Relaxed structures: Cu2In

In Cu2In, every Cu atom was replaced by Co, Ni, Ag or Au. Each began in the structure of Cu2In, and the atoms and the lattice relaxed within its symmetry.

Cu2In (C2/m), relaxed in PBEsol (VASP):
{"group": "C2/m", "cell": {"a": 9.878, "b": 3.019, "c": 6.361, "beta": 110.98}, "sites": [["Cu", "4i", 0.0323, 0, 0.229], ["Cu", "4i", 0.1532, 0.5, 0.0374], ["In", "4i", 0.1611, 0.5, 0.6221]]}

Cu2In (C2/m), relaxed in r2SCAN-L (VASP):
{"group": "C2/m", "cell": {"a": 10.059, "b": 3.051, "c": 6.44, "beta": 111.43}, "sites": [["Cu", "4i", 0.033, 0, 0.2269], ["Cu", "4i", 0.1537, 0.5, 0.0373], ["In", "4i", 0.1604, 0.5, 0.6212]]}

Ag2In (C2/m), relaxed in PBEsol (VASP):
{"group": "C2/m", "cell": {"a": 10.618, "b": 3.181, "c": 6.923, "beta": 108.34}, "sites": [["Ag", "4i", 0.0347, 0, 0.2862], ["Ag", "4i", 0.142, 0.5, 0.032], ["In", "4i", 0.1773, 0.5, 0.6384]]}

Au2In (C2/m), relaxed in r2SCAN (GPAW):
{"group": "C2/m", "cell": {"a": 10.685, "b": 3.368, "c": 6.94, "beta": 110.66}, "sites": [["Au", "4i", 0.0528, 0, 0.3028], ["Au", "4i", 0.1401, 0.5, 0.0266], ["In", "4i", 0.1701, 0.5, 0.6449]]}

Au2In (C2/m), relaxed in r2SCAN-L (VASP):
{"group": "C2/m", "cell": {"a": 10.909, "b": 3.362, "c": 7.068, "beta": 111.92}, "sites": [["Au", "4i", 0.0568, 0, 0.2943], ["Au", "4i", 0.1407, 0.5, 0.0221], ["In", "4i", 0.1663, 0.5, 0.6405]]}

Ni2In (C2/m), held on the lattice of Cu2In, relaxed in PBEsol (VASP):
{"group": "C2/m", "cell": {"a": 9.879, "b": 3.019, "c": 6.361, "beta": 110.97}, "sites": [["In", "4i", 0.1653, 0.5, 0.6411], ["Ni", "4i", 0.0322, 0, 0.243], ["Ni", "4i", 0.1426, 0.5, 0.0432]]}
